Relaxed structures: ZrMoCS

The Zr and Mo atoms of ZrMoCS were arranged in different patterns on the sites that they share. All patterns used one cell of 16 atoms with 8 of these sites, and the atoms and the lattice relaxed.

ZrMoCS (P-6m2), P-6m2 order with 100% unlike pairs, relaxed in PBEsol (VASP):
{"group": "P-6m2", "cell": {"a": 3.301, "c": 11.627}, "sites": [["C", "2g", 0, 0, 0.2651], ["Mo", "2i", "2/3", "1/3", 0.349], ["S", "1d", "1/3", "2/3", 0.5], ["S", "1e", "2/3", "1/3", 0], ["Zr", "2h", "1/3", "2/3", 0.1574]]}

ZrMoCS (P63mc), P3m1 order with 100% unlike pairs, relaxed in PBEsol (VASP):
{"group": "P6_3mc", "cell": {"a": 3.307, "c": 11.57}, "sites": [["C", "2a", 0, 0, 0.2398], ["Mo", "2b", "1/3", "2/3", 0.1567], ["S", "2b", "1/3", "2/3", 0.5032], ["Zr", "2b", "1/3", "2/3", 0.8503]]}

ZrMoCS (P-6m2), P-6m2 order with 0% unlike pairs, relaxed in PBEsol (VASP):
{"group": "P-6m2", "cell": {"a": 3.348, "c": 22.902}, "sites": [["C", "2g", 0, 0, 0.133], ["C", "2g", 0, 0, 0.3824], ["Mo", "2h", "1/3", "2/3", 0.4243], ["Mo", "2i", "2/3", "1/3", 0.342], ["S", "1e", "2/3", "1/3", 0], ["S", "1f", "2/3", "1/3", 0.5], ["S", "2h", "1/3", "2/3", 0.2657], ["Zr", "2h", "1/3", "2/3", 0.0794], ["Zr", "2i", "2/3", "1/3", 0.1876]]}
